Relaxed structures: NiCu4Zn5

Biaxial strain was applied to NiCu4Zn5 in the (001) plane. Positive strain is tensile. The atoms and the rest of the lattice relaxed, so that the only stress is the imposed one.

NiCu4Zn5 (P4/mmm), -1.6% biaxial strain in the (001) plane, relaxed in PBE (VASP):
{"group": "P4/mmm", "cell": {"a": 2.68, "c": 17.935}, "sites": [["Cu", "2g", 0, 0, 0.1016], ["Cu", "2g", 0, 0, 0.304], ["Ni", "1b", 0, 0, 0.5], ["Zn", "1c", 0.5, 0.5, 0], ["Zn", "2h", 0.5, 0.5, 0.2029], ["Zn", "2h", 0.5, 0.5, 0.4064]]}

NiCu4Zn5 (P4/mmm), -0.8% biaxial strain in the (001) plane, relaxed in PBE (VASP):
{"group": "P4/mmm", "cell": {"a": 2.701, "c": 17.659}, "sites": [["Cu", "2g", 0, 0, 0.1014], ["Cu", "2g", 0, 0, 0.3038], ["Ni", "1b", 0, 0, 0.5], ["Zn", "1c", 0.5, 0.5, 0], ["Zn", "2h", 0.5, 0.5, 0.2027], ["Zn", "2h", 0.5, 0.5, 0.4061]]}

NiCu4Zn5 (P4/mmm), +0.8% biaxial strain in the (001) plane, relaxed in PBE (VASP):
{"group": "P4/mmm", "cell": {"a": 2.745, "c": 17.192}, "sites": [["Cu", "2g", 0, 0, 0.1014], ["Cu", "2g", 0, 0, 0.3041], ["Ni", "1b", 0, 0, 0.5], ["Zn", "1c", 0.5, 0.5, 0], ["Zn", "2h", 0.5, 0.5, 0.2028], ["Zn", "2h", 0.5, 0.5, 0.4062]]}

NiCu4Zn5 (P4/mmm), +1.6% biaxial strain in the (001) plane, relaxed in PBE (VASP):
{"group": "P4/mmm", "cell": {"a": 2.767, "c": 16.905}, "sites": [["Cu", "2g", 0, 0, 0.1015], ["Cu", "2g", 0, 0, 0.3044], ["Ni", "1b", 0, 0, 0.5], ["Zn", "1c", 0.5, 0.5, 0], ["Zn", "2h", 0.5, 0.5, 0.2031], ["Zn", "2h", 0.5, 0.5, 0.4062]]}

NiCu4Zn5 (P4/mmm), +1.6% biaxial strain in the (001) plane, other dimensions held, relaxed in PBE (VASP):
{"group": "P4/mmm", "cell": {"a": 2.767, "c": 17.396}, "sites": [["Cu", "2g", 0, 0, 0.1014], ["Cu", "2g", 0, 0, 0.3043], ["Ni", "1b", 0, 0, 0.5], ["Zn", "1c", 0.5, 0.5, 0], ["Zn", "2h", 0.5, 0.5, 0.203], ["Zn", "2h", 0.5, 0.5, 0.4066]]}
